Relaxed structures: C10H6N2O4

Hydrostatic pressure was applied to C10H6N2O4. The atoms and the lattice relaxed at each pressure.

C10H6N2O4 (P-1), relaxed in r2SCAN+D3(BJ) (our DFT code) (doubtful):
{"group": "P-1", "cell": {"a": 7.116, "b": 7.558, "c": 9.109, "alpha": 103.67, "beta": 111.77, "gamma": 92.2}, "sites": [["C", "2i", 0.0132, 0.1718, 0.7773], ["C", "2i", 0.0311, 0.6984, 0.8152], ["C", "2i", 0.0562, 0.2532, 0.9453], ["C", "2i", 0.089, 0.7838, 0.9862], ["C", "2i", 0.1476, 0.4186, 0.279], ["C", "2i", 0.1661, 0.9421, 0.3212], ["C", "2i", 0.2398, 0.3718, 0.0433], ["C", "2i", 0.2709, 0.903, 0.0919], ["C", "2i", 0.2804, 0.4533, 0.2054], ["C", "2i", 0.3075, 0.9793, 0.2545], ["H", "2i", 0.1242, 0.2041, 0.7289], ["H", "2i", 0.1832, 0.4838, 0.4067], ["H", "2i", 0.1994, 0.0041, 0.4496], ["H", "2i", 0.3469, 0.3995, 0.9902], ["H", "2i", 0.3836, 0.9344, 0.046], ["H", "2i", 0.4483, 0.0706, 0.3315], ["N", "2i", 0.1574, 0.7321, 0.7265], ["N", "2i", 0.4664, 0.5828, 0.3041], ["O", "2i", 0.0724, 0.7071, 0.5777], ["O", "2i", 0.3411, 0.784, 0.8038], ["O", "2i", 0.4112, 0.3958, 0.7583], ["O", "2i", 0.4905, 0.6654, 0.444]]}

C10H6N2O4 (P-1), relaxed in rVV10 (our DFT code):
{"group": "P-1", "cell": {"a": 7.102, "b": 7.574, "c": 9.101, "alpha": 103.79, "beta": 111.7, "gamma": 91.95}, "sites": [["C", "2i", 0.0131, 0.1704, 0.7743], ["C", "2i", 0.0314, 0.698, 0.8148], ["C", "2i", 0.0567, 0.2523, 0.9436], ["C", "2i", 0.0895, 0.784, 0.9871], ["C", "2i", 0.1482, 0.4196, 0.2796], ["C", "2i", 0.1676, 0.9434, 0.3246], ["C", "2i", 0.2413, 0.371, 0.042], ["C", "2i", 0.2728, 0.9027, 0.0931], ["C", "2i", 0.282, 0.4537, 0.2052], ["C", "2i", 0.3099, 0.9799, 0.257], ["H", "2i", 0.1245, 0.2023, 0.7249], ["H", "2i", 0.1836, 0.4862, 0.408], ["H", "2i", 0.2013, 0.0058, 0.454], ["H", "2i", 0.3493, 0.3983, 0.9884], ["H", "2i", 0.3864, 0.9332, 0.0465], ["H", "2i", 0.4518, 0.0712, 0.3341], ["N", "2i", 0.1581, 0.7323, 0.7249], ["N", "2i", 0.469, 0.5838, 0.3043], ["O", "2i", 0.0714, 0.7075, 0.5736], ["O", "2i", 0.345, 0.7849, 0.8026], ["O", "2i", 0.4065, 0.3944, 0.7594], ["O", "2i", 0.4939, 0.668, 0.4466]]}

C10H6N2O4 (P-1), relaxed in optPBE-vdW (VASP):
{"group": "P-1", "cell": {"a": 7.192, "b": 7.689, "c": 9.17, "alpha": 103.62, "beta": 111.9, "gamma": 92.21}, "sites": [["C", "2i", 0.0138, 0.1705, 0.7769], ["C", "2i", 0.0311, 0.6985, 0.8158], ["C", "2i", 0.0565, 0.2522, 0.9448], ["C", "2i", 0.0885, 0.7839, 0.9869], ["C", "2i", 0.1466, 0.4184, 0.2783], ["C", "2i", 0.1652, 0.9424, 0.3218], ["C", "2i", 0.2389, 0.3705, 0.0427], ["C", "2i", 0.2698, 0.9019, 0.0925], ["C", "2i", 0.2789, 0.4528, 0.2047], ["C", "2i", 0.3064, 0.9784, 0.2552], ["H", "2i", 0.1243, 0.2015, 0.7282], ["H", "2i", 0.1821, 0.4839, 0.4058], ["H", "2i", 0.1984, 0.0042, 0.4502], ["H", "2i", 0.3459, 0.3978, 0.99], ["H", "2i", 0.3826, 0.9323, 0.0469], ["H", "2i", 0.447, 0.0685, 0.3323], ["N", "2i", 0.1562, 0.7326, 0.7267], ["N", "2i", 0.4634, 0.5827, 0.3031], ["O", "2i", 0.0692, 0.7102, 0.5762], ["O", "2i", 0.3421, 0.7827, 0.8039], ["O", "2i", 0.4133, 0.3948, 0.7598], ["O", "2i", 0.4874, 0.6663, 0.4443]]}

C10H6N2O4 (P-1), relaxed in LDA (VASP):
{"group": "P-1", "cell": {"a": 6.938, "b": 7.24, "c": 8.926, "alpha": 103.37, "beta": 111.73, "gamma": 91.13}, "sites": [["C", "2i", 0.0146, 0.1722, 0.772], ["C", "2i", 0.0327, 0.6974, 0.8137], ["C", "2i", 0.058, 0.2534, 0.9428], ["C", "2i", 0.0901, 0.7838, 0.9872], ["C", "2i", 0.1489, 0.4219, 0.2816], ["C", "2i", 0.1677, 0.9438, 0.3276], ["C", "2i", 0.2447, 0.3726, 0.0419], ["C", "2i", 0.2747, 0.9044, 0.0937], ["C", "2i", 0.2855, 0.4556, 0.2069], ["C", "2i", 0.3114, 0.9823, 0.2591], ["H", "2i", 0.1293, 0.2074, 0.7219], ["H", "2i", 0.1826, 0.492, 0.4127], ["H", "2i", 0.2018, 0.0075, 0.4601], ["H", "2i", 0.3562, 0.4007, 0.9868], ["H", "2i", 0.3911, 0.9362, 0.0453], ["H", "2i", 0.4559, 0.0777, 0.3374], ["N", "2i", 0.1604, 0.7319, 0.7247], ["N", "2i", 0.4734, 0.5843, 0.3057], ["O", "2i", 0.0753, 0.7025, 0.5718], ["O", "2i", 0.3477, 0.7898, 0.8038], ["O", "2i", 0.4004, 0.3955, 0.7588], ["O", "2i", 0.4989, 0.6692, 0.449]]}

C10H6N2O4 (P-1), relaxed in r2SCAN+D4 (our DFT code):
{"group": "P-1", "cell": {"a": 7.146, "b": 7.58, "c": 9.128, "alpha": 103.61, "beta": 111.7, "gamma": 92.51}, "sites": [["C", "2i", 0.0137, 0.1727, 0.7785], ["C", "2i", 0.0308, 0.6982, 0.8153], ["C", "2i", 0.0564, 0.2539, 0.9461], ["C", "2i", 0.0883, 0.7835, 0.9858], ["C", "2i", 0.1475, 0.4187, 0.2789], ["C", "2i", 0.165, 0.9415, 0.3199], ["C", "2i", 0.2394, 0.3725, 0.0438], ["C", "2i", 0.2695, 0.903, 0.0911], ["C", "2i", 0.28, 0.4537, 0.2056], ["C", "2i", 0.3059, 0.9792, 0.2533], ["H", "2i", 0.1244, 0.2053, 0.7303], ["H", "2i", 0.183, 0.4837, 0.4064], ["H", "2i", 0.1981, 0.0033, 0.4479], ["H", "2i", 0.3463, 0.4006, 0.9909], ["H", "2i", 0.3819, 0.9349, 0.0454], ["H", "2i", 0.4462, 0.0708, 0.3302], ["N", "2i", 0.1573, 0.7316, 0.7271], ["N", "2i", 0.4656, 0.5831, 0.3042], ["O", "2i", 0.0729, 0.7073, 0.5786], ["O", "2i", 0.3406, 0.7823, 0.8043], ["O", "2i", 0.4125, 0.3952, 0.7582], ["O", "2i", 0.4899, 0.6653, 0.4438]]}

C10H6N2O4 (P-1), relaxed in HSE06+D3(BJ) (our DFT code):
{"group": "P-1", "cell": {"a": 7.485, "b": 7.544, "c": 9.108, "alpha": 101.48, "beta": 110.86, "gamma": 97.23}, "sites": [["C", "2i", 0.0118, 0.177, 0.7844], ["C", "2i", 0.0249, 0.6929, 0.8121], ["C", "2i", 0.0565, 0.2601, 0.9502], ["C", "2i", 0.0822, 0.7812, 0.9801], ["C", "2i", 0.1507, 0.4268, 0.2802], ["C", "2i", 0.1627, 0.9437, 0.3099], ["C", "2i", 0.2363, 0.3847, 0.0453], ["C", "2i", 0.2595, 0.9081, 0.0809], ["C", "2i", 0.2793, 0.4653, 0.2056], ["C", "2i", 0.2978, 0.9866, 0.2411], ["H", "2i", 0.1185, 0.2119, 0.7343], ["H", "2i", 0.1874, 0.4932, 0.4066], ["H", "2i", 0.1975, 0.0075, 0.4369], ["H", "2i", 0.3393, 0.4166, 0.9912], ["H", "2i", 0.367, 0.9436, 0.0327], ["H", "2i", 0.4349, 0.084, 0.3152], ["N", "2i", 0.1532, 0.7238, 0.7265], ["N", "2i", 0.4628, 0.5987, 0.3015], ["O", "2i", 0.0766, 0.7125, 0.5822], ["O", "2i", 0.3291, 0.7566, 0.8029], ["O", "2i", 0.4255, 0.3695, 0.764], ["O", "2i", 0.4941, 0.6726, 0.4418]]}

C10H6N2O4 (P-1), at 1.5 GPa, relaxed in r2SCAN+D3(BJ) (our DFT code):
{"group": "P-1", "cell": {"a": 6.767, "b": 7.304, "c": 8.972, "alpha": 73.91, "beta": 69.45, "gamma": 88.17}, "sites": [["C", "2i", 0.0185, 0.1709, 0.2332], ["C", "2i", 0.0341, 0.7048, 0.1841], ["C", "2i", 0.0603, 0.2482, 0.0611], ["C", "2i", 0.0924, 0.7846, 0.0088], ["C", "2i", 0.1476, 0.4103, 0.7204], ["C", "2i", 0.1669, 0.9349, 0.6653], ["C", "2i", 0.2495, 0.3602, 0.9608], ["C", "2i", 0.2819, 0.8931, 0.8994], ["C", "2i", 0.2865, 0.4425, 0.7953], ["C", "2i", 0.3166, 0.9663, 0.7329], ["H", "2i", 0.135, 0.2008, 0.2821], ["H", "2i", 0.1819, 0.4734, 0.5898], ["H", "2i", 0.199, 0.9932, 0.5338], ["H", "2i", 0.3621, 0.3844, 0.015], ["H", "2i", 0.4012, 0.9197, 0.9456], ["H", "2i", 0.4632, 0.0499, 0.6536], ["N", "2i", 0.1566, 0.7467, 0.2772], ["N", "2i", 0.4743, 0.5695, 0.6943], ["O", "2i", 0.0713, 0.7083, 0.4284], ["O", "2i", 0.3367, 0.8227, 0.2023], ["O", "2i", 0.3913, 0.4191, 0.2446], ["O", "2i", 0.489, 0.6621, 0.5541]]}

C10H6N2O4 (P-1), at 1.5 GPa, relaxed in rVV10 (our DFT code):
{"group": "P-1", "cell": {"a": 6.755, "b": 7.378, "c": 8.994, "alpha": 73.66, "beta": 69.28, "gamma": 87.75}, "sites": [["C", "2i", 0.0174, 0.1689, 0.2367], ["C", "2i", 0.0349, 0.7047, 0.183], ["C", "2i", 0.06, 0.247, 0.0636], ["C", "2i", 0.0934, 0.7854, 0.0069], ["C", "2i", 0.1473, 0.4111, 0.7213], ["C", "2i", 0.169, 0.9374, 0.6616], ["C", "2i", 0.2498, 0.3591, 0.9629], ["C", "2i", 0.2835, 0.8945, 0.8973], ["C", "2i", 0.2869, 0.4425, 0.7965], ["C", "2i", 0.3188, 0.9687, 0.7299], ["H", "2i", 0.1339, 0.1988, 0.2864], ["H", "2i", 0.1813, 0.4759, 0.5901], ["H", "2i", 0.2016, 0.9961, 0.5293], ["H", "2i", 0.363, 0.3829, 0.0175], ["H", "2i", 0.403, 0.9207, 0.9443], ["H", "2i", 0.4659, 0.0532, 0.6506], ["N", "2i", 0.1575, 0.7465, 0.2771], ["N", "2i", 0.4758, 0.5698, 0.6953], ["O", "2i", 0.0699, 0.7081, 0.4306], ["O", "2i", 0.3406, 0.8232, 0.2016], ["O", "2i", 0.3882, 0.4181, 0.2426], ["O", "2i", 0.4915, 0.6631, 0.5528]]}

C10H6N2O4 (P-1), at 1.5 GPa, relaxed in optPBE-vdW (VASP):
{"group": "P-1", "cell": {"a": 6.821, "b": 7.469, "c": 9.068, "alpha": 73.78, "beta": 69.07, "gamma": 87.93}, "sites": [["C", "2i", 0.0178, 0.1688, 0.2334], ["C", "2i", 0.0343, 0.7043, 0.1829], ["C", "2i", 0.0596, 0.2472, 0.0617], ["C", "2i", 0.0925, 0.785, 0.0079], ["C", "2i", 0.1465, 0.411, 0.722], ["C", "2i", 0.1672, 0.937, 0.6653], ["C", "2i", 0.2477, 0.3594, 0.9617], ["C", "2i", 0.281, 0.8938, 0.8989], ["C", "2i", 0.2846, 0.4427, 0.7967], ["C", "2i", 0.316, 0.9678, 0.7327], ["H", "2i", 0.1336, 0.1977, 0.2825], ["H", "2i", 0.1809, 0.475, 0.5919], ["H", "2i", 0.1994, 0.996, 0.5341], ["H", "2i", 0.3599, 0.3831, 0.0155], ["H", "2i", 0.4, 0.9197, 0.9448], ["H", "2i", 0.4621, 0.0515, 0.6537], ["N", "2i", 0.1554, 0.7457, 0.2763], ["N", "2i", 0.4717, 0.5696, 0.6962], ["O", "2i", 0.067, 0.7086, 0.4291], ["O", "2i", 0.3382, 0.8207, 0.2013], ["O", "2i", 0.3935, 0.4176, 0.2422], ["O", "2i", 0.4873, 0.6622, 0.5545]]}

C10H6N2O4 (P-1), at 1.5 GPa, relaxed in r2SCAN+D4 (our DFT code):
{"group": "P-1", "cell": {"a": 6.78, "b": 7.32, "c": 8.982, "alpha": 73.95, "beta": 69.41, "gamma": 88.3}, "sites": [["C", "2i", 0.0183, 0.1709, 0.2328], ["C", "2i", 0.034, 0.7047, 0.1838], ["C", "2i", 0.06, 0.2483, 0.0609], ["C", "2i", 0.0924, 0.7847, 0.0088], ["C", "2i", 0.1474, 0.4104, 0.7207], ["C", "2i", 0.1668, 0.9351, 0.6657], ["C", "2i", 0.2489, 0.3603, 0.9608], ["C", "2i", 0.2814, 0.8934, 0.8995], ["C", "2i", 0.286, 0.4426, 0.7955], ["C", "2i", 0.3162, 0.9666, 0.7332], ["H", "2i", 0.1347, 0.201, 0.2816], ["H", "2i", 0.1819, 0.4735, 0.5903], ["H", "2i", 0.1988, 0.9934, 0.5344], ["H", "2i", 0.3613, 0.3845, 0.015], ["H", "2i", 0.4005, 0.9202, 0.9456], ["H", "2i", 0.4625, 0.0504, 0.6539], ["N", "2i", 0.1565, 0.7463, 0.2769], ["N", "2i", 0.4738, 0.5694, 0.6946], ["O", "2i", 0.0713, 0.7079, 0.428], ["O", "2i", 0.3366, 0.8219, 0.202], ["O", "2i", 0.3922, 0.4191, 0.2443], ["O", "2i", 0.4888, 0.6617, 0.5546]]}

C10H6N2O4 (P-1), at 1.5 GPa, relaxed in HSE06+D3(BJ) (our DFT code):
{"group": "P-1", "cell": {"a": 6.848, "b": 7.364, "c": 9.009, "alpha": 73.99, "beta": 69.74, "gamma": 89.36}, "sites": [["C", "2i", 0.0168, 0.1729, 0.2327], ["C", "2i", 0.0333, 0.7056, 0.1822], ["C", "2i", 0.0586, 0.2494, 0.0615], ["C", "2i", 0.0907, 0.7861, 0.0081], ["C", "2i", 0.1465, 0.4101, 0.7229], ["C", "2i", 0.1658, 0.9352, 0.6667], ["C", "2i", 0.2456, 0.3633, 0.9619], ["C", "2i", 0.2774, 0.8978, 0.8997], ["C", "2i", 0.2836, 0.4442, 0.7976], ["C", "2i", 0.3125, 0.9702, 0.7344], ["H", "2i", 0.1313, 0.2052, 0.2817], ["H", "2i", 0.1812, 0.4729, 0.5927], ["H", "2i", 0.1984, 0.9927, 0.5356], ["H", "2i", 0.3564, 0.3893, 0.0163], ["H", "2i", 0.3945, 0.927, 0.9461], ["H", "2i", 0.4569, 0.0564, 0.6557], ["N", "2i", 0.1566, 0.7461, 0.2743], ["N", "2i", 0.4706, 0.571, 0.6974], ["O", "2i", 0.0738, 0.7069, 0.4233], ["O", "2i", 0.3345, 0.8196, 0.1998], ["O", "2i", 0.3994, 0.4157, 0.2411], ["O", "2i", 0.4878, 0.6597, 0.5581]]}

C10H6N2O4 (P-1), at 3 GPa, relaxed in r2SCAN+D3(BJ) (our DFT code):
{"group": "P-1", "cell": {"a": 6.643, "b": 7.133, "c": 8.882, "alpha": 73.26, "beta": 69.78, "gamma": 86.96}, "sites": [["C", "2i", 0.018, 0.17, 0.2382], ["C", "2i", 0.0346, 0.7059, 0.1846], ["C", "2i", 0.061, 0.2468, 0.0638], ["C", "2i", 0.0942, 0.7844, 0.0074], ["C", "2i", 0.1491, 0.4091, 0.7193], ["C", "2i", 0.1704, 0.9343, 0.6598], ["C", "2i", 0.2532, 0.357, 0.9628], ["C", "2i", 0.2871, 0.8902, 0.8975], ["C", "2i", 0.2901, 0.4403, 0.7952], ["C", "2i", 0.3224, 0.9636, 0.729], ["H", "2i", 0.1361, 0.199, 0.2882], ["H", "2i", 0.1837, 0.4723, 0.5872], ["H", "2i", 0.2029, 0.9924, 0.5268], ["H", "2i", 0.3677, 0.3802, 0.018], ["H", "2i", 0.4083, 0.9149, 0.9449], ["H", "2i", 0.4717, 0.0452, 0.6494], ["N", "2i", 0.1563, 0.7502, 0.2792], ["N", "2i", 0.479, 0.5677, 0.6934], ["O", "2i", 0.0705, 0.7094, 0.4317], ["O", "2i", 0.3356, 0.8322, 0.2047], ["O", "2i", 0.3836, 0.4222, 0.245], ["O", "2i", 0.4919, 0.6633, 0.5517]]}

C10H6N2O4 (P-1), at 3 GPa, relaxed in rVV10 (our DFT code):
{"group": "P-1", "cell": {"a": 6.637, "b": 7.226, "c": 8.901, "alpha": 73.38, "beta": 69.36, "gamma": 86.61}, "sites": [["C", "2i", 0.0185, 0.1674, 0.2404], ["C", "2i", 0.0359, 0.705, 0.1835], ["C", "2i", 0.0614, 0.2455, 0.0655], ["C", "2i", 0.0948, 0.7851, 0.0057], ["C", "2i", 0.1479, 0.4109, 0.7201], ["C", "2i", 0.1707, 0.9375, 0.6571], ["C", "2i", 0.2538, 0.3564, 0.9639], ["C", "2i", 0.288, 0.892, 0.8954], ["C", "2i", 0.2901, 0.4411, 0.7959], ["C", "2i", 0.3232, 0.9668, 0.7264], ["H", "2i", 0.137, 0.1961, 0.2907], ["H", "2i", 0.1813, 0.4763, 0.5878], ["H", "2i", 0.2033, 0.9965, 0.5236], ["H", "2i", 0.3693, 0.379, 0.0189], ["H", "2i", 0.4098, 0.9164, 0.9431], ["H", "2i", 0.4727, 0.0497, 0.6466], ["N", "2i", 0.158, 0.749, 0.2786], ["N", "2i", 0.4797, 0.5689, 0.6939], ["O", "2i", 0.0697, 0.7091, 0.4334], ["O", "2i", 0.3408, 0.8307, 0.2031], ["O", "2i", 0.3814, 0.4197, 0.2435], ["O", "2i", 0.4937, 0.6646, 0.5503]]}

C10H6N2O4 (P-1), at 3 GPa, relaxed in optPBE-vdW (VASP):
{"group": "P-1", "cell": {"a": 6.691, "b": 7.29, "c": 8.972, "alpha": 73.43, "beta": 69.21, "gamma": 86.7}, "sites": [["C", "2i", 0.0186, 0.1676, 0.2376], ["C", "2i", 0.0352, 0.7049, 0.1833], ["C", "2i", 0.061, 0.2458, 0.064], ["C", "2i", 0.094, 0.7847, 0.0066], ["C", "2i", 0.1475, 0.4107, 0.7209], ["C", "2i", 0.1694, 0.9368, 0.6604], ["C", "2i", 0.2521, 0.3566, 0.963], ["C", "2i", 0.2859, 0.8912, 0.8967], ["C", "2i", 0.2883, 0.4412, 0.7962], ["C", "2i", 0.321, 0.9658, 0.7289], ["H", "2i", 0.1365, 0.1954, 0.2874], ["H", "2i", 0.1815, 0.4752, 0.5896], ["H", "2i", 0.2018, 0.9958, 0.5278], ["H", "2i", 0.3667, 0.3791, 0.0173], ["H", "2i", 0.4072, 0.9153, 0.9434], ["H", "2i", 0.4697, 0.0479, 0.6494], ["N", "2i", 0.1558, 0.7486, 0.2778], ["N", "2i", 0.4766, 0.5683, 0.6949], ["O", "2i", 0.0669, 0.7092, 0.432], ["O", "2i", 0.3381, 0.8296, 0.2029], ["O", "2i", 0.3854, 0.4201, 0.243], ["O", "2i", 0.4905, 0.6636, 0.5521]]}

C10H6N2O4 (P-1), at 3 GPa, relaxed in r2SCAN+D4 (our DFT code):
{"group": "P-1", "cell": {"a": 6.651, "b": 7.151, "c": 8.885, "alpha": 73.35, "beta": 69.71, "gamma": 87.05}, "sites": [["C", "2i", 0.0183, 0.1698, 0.2378], ["C", "2i", 0.0347, 0.7058, 0.1843], ["C", "2i", 0.0609, 0.2468, 0.0637], ["C", "2i", 0.0941, 0.7845, 0.0073], ["C", "2i", 0.1488, 0.4092, 0.7195], ["C", "2i", 0.1699, 0.9345, 0.6601], ["C", "2i", 0.2529, 0.3571, 0.9627], ["C", "2i", 0.2868, 0.8904, 0.8973], ["C", "2i", 0.2896, 0.4404, 0.7954], ["C", "2i", 0.3219, 0.9638, 0.729], ["H", "2i", 0.1364, 0.1988, 0.2876], ["H", "2i", 0.1832, 0.4725, 0.5876], ["H", "2i", 0.2022, 0.9927, 0.5271], ["H", "2i", 0.3673, 0.3801, 0.0178], ["H", "2i", 0.408, 0.9152, 0.9445], ["H", "2i", 0.471, 0.0456, 0.6492], ["N", "2i", 0.1564, 0.7499, 0.2788], ["N", "2i", 0.4785, 0.5676, 0.6936], ["O", "2i", 0.0707, 0.709, 0.4313], ["O", "2i", 0.3358, 0.8315, 0.2042], ["O", "2i", 0.3843, 0.4223, 0.2449], ["O", "2i", 0.4915, 0.6629, 0.552]]}

C10H6N2O4 (P-1), at 3 GPa, relaxed in HSE06+D3(BJ) (our DFT code):
{"group": "P-1", "cell": {"a": 6.692, "b": 7.177, "c": 8.904, "alpha": 73.19, "beta": 70.04, "gamma": 87.75}, "sites": [["C", "2i", 0.0162, 0.1715, 0.2385], ["C", "2i", 0.0341, 0.707, 0.1828], ["C", "2i", 0.0593, 0.2474, 0.0648], ["C", "2i", 0.093, 0.7859, 0.0063], ["C", "2i", 0.1482, 0.4083, 0.7216], ["C", "2i", 0.17, 0.9344, 0.6601], ["C", "2i", 0.25, 0.3589, 0.9642], ["C", "2i", 0.2841, 0.8938, 0.897], ["C", "2i", 0.2877, 0.4409, 0.7975], ["C", "2i", 0.3197, 0.9665, 0.7295], ["H", "2i", 0.1327, 0.2025, 0.2886], ["H", "2i", 0.1832, 0.471, 0.5897], ["H", "2i", 0.203, 0.9918, 0.5273], ["H", "2i", 0.3632, 0.3832, 0.0196], ["H", "2i", 0.4037, 0.9204, 0.9446], ["H", "2i", 0.4675, 0.0502, 0.6502], ["N", "2i", 0.1562, 0.7505, 0.2767], ["N", "2i", 0.4764, 0.5678, 0.6963], ["O", "2i", 0.0731, 0.7074, 0.4274], ["O", "2i", 0.3328, 0.8322, 0.2026], ["O", "2i", 0.3896, 0.4215, 0.2418], ["O", "2i", 0.4913, 0.6603, 0.5555]]}

C10H6N2O4 (P-1), at 4.5 GPa, relaxed in r2SCAN+D3(BJ) (our DFT code) (doubtful):
{"group": "P-1", "cell": {"a": 6.559, "b": 7.039, "c": 8.774, "alpha": 74.14, "beta": 69.04, "gamma": 86.42}, "sites": [["C", "2i", 0.0206, 0.1664, 0.2398], ["C", "2i", 0.0365, 0.7039, 0.1845], ["C", "2i", 0.0629, 0.2454, 0.0645], ["C", "2i", 0.0952, 0.7843, 0.0063], ["C", "2i", 0.1483, 0.4125, 0.7185], ["C", "2i", 0.1699, 0.9382, 0.6572], ["C", "2i", 0.2566, 0.3564, 0.9624], ["C", "2i", 0.2901, 0.8907, 0.8953], ["C", "2i", 0.292, 0.4422, 0.7942], ["C", "2i", 0.3246, 0.9661, 0.7261], ["H", "2i", 0.1408, 0.194, 0.2897], ["H", "2i", 0.181, 0.4784, 0.5861], ["H", "2i", 0.2019, 0.9981, 0.5234], ["H", "2i", 0.3735, 0.3785, 0.0171], ["H", "2i", 0.4134, 0.9141, 0.9426], ["H", "2i", 0.4755, 0.0479, 0.6457], ["N", "2i", 0.1585, 0.749, 0.2796], ["N", "2i", 0.482, 0.5699, 0.6915], ["O", "2i", 0.0707, 0.7088, 0.4341], ["O", "2i", 0.3397, 0.8322, 0.2043], ["O", "2i", 0.3786, 0.4192, 0.2474], ["O", "2i", 0.4941, 0.6663, 0.5495]]}

C10H6N2O4 (P-1), at 4.5 GPa, relaxed in optPBE-vdW (VASP):
{"group": "P-1", "cell": {"a": 6.614, "b": 7.146, "c": 8.889, "alpha": 73.58, "beta": 69.12, "gamma": 86.11}, "sites": [["C", "2i", 0.0191, 0.1665, 0.2397], ["C", "2i", 0.0359, 0.7044, 0.184], ["C", "2i", 0.0621, 0.245, 0.0648], ["C", "2i", 0.095, 0.7843, 0.0062], ["C", "2i", 0.1483, 0.4119, 0.7195], ["C", "2i", 0.171, 0.9377, 0.6578], ["C", "2i", 0.2551, 0.3554, 0.9632], ["C", "2i", 0.2892, 0.89, 0.8959], ["C", "2i", 0.291, 0.4412, 0.7953], ["C", "2i", 0.3244, 0.9654, 0.727], ["H", "2i", 0.1383, 0.1934, 0.2901], ["H", "2i", 0.1817, 0.4775, 0.5875], ["H", "2i", 0.2036, 0.9973, 0.5243], ["H", "2i", 0.3715, 0.3771, 0.0177], ["H", "2i", 0.412, 0.9127, 0.9432], ["H", "2i", 0.475, 0.0466, 0.6472], ["N", "2i", 0.1564, 0.7495, 0.2793], ["N", "2i", 0.4801, 0.5689, 0.6935], ["O", "2i", 0.0668, 0.7096, 0.4347], ["O", "2i", 0.339, 0.8337, 0.2042], ["O", "2i", 0.3801, 0.4196, 0.2443], ["O", "2i", 0.4933, 0.6659, 0.5498]]}

C10H6N2O4 (P-1), at 4.5 GPa, relaxed in r2SCAN+D4 (our DFT code):
{"group": "P-1", "cell": {"a": 6.568, "b": 7.049, "c": 8.781, "alpha": 74.08, "beta": 69.09, "gamma": 86.49}, "sites": [["C", "2i", 0.0205, 0.1666, 0.2395], ["C", "2i", 0.0362, 0.7042, 0.1844], ["C", "2i", 0.0627, 0.2454, 0.0644], ["C", "2i", 0.0951, 0.7843, 0.0064], ["C", "2i", 0.1482, 0.4123, 0.7187], ["C", "2i", 0.1698, 0.938, 0.6575], ["C", "2i", 0.2562, 0.3563, 0.9624], ["C", "2i", 0.2897, 0.8906, 0.8955], ["C", "2i", 0.2917, 0.4418, 0.7944], ["C", "2i", 0.3242, 0.9659, 0.7263], ["H", "2i", 0.1406, 0.1943, 0.2894], ["H", "2i", 0.181, 0.478, 0.5864], ["H", "2i", 0.2018, 0.9978, 0.5237], ["H", "2i", 0.3729, 0.3783, 0.0172], ["H", "2i", 0.4129, 0.9141, 0.9428], ["H", "2i", 0.475, 0.0476, 0.6459], ["N", "2i", 0.1582, 0.7489, 0.2796], ["N", "2i", 0.4815, 0.5695, 0.6918], ["O", "2i", 0.0706, 0.7086, 0.4339], ["O", "2i", 0.3391, 0.8321, 0.2043], ["O", "2i", 0.3793, 0.4197, 0.247], ["O", "2i", 0.4937, 0.6657, 0.5499]]}
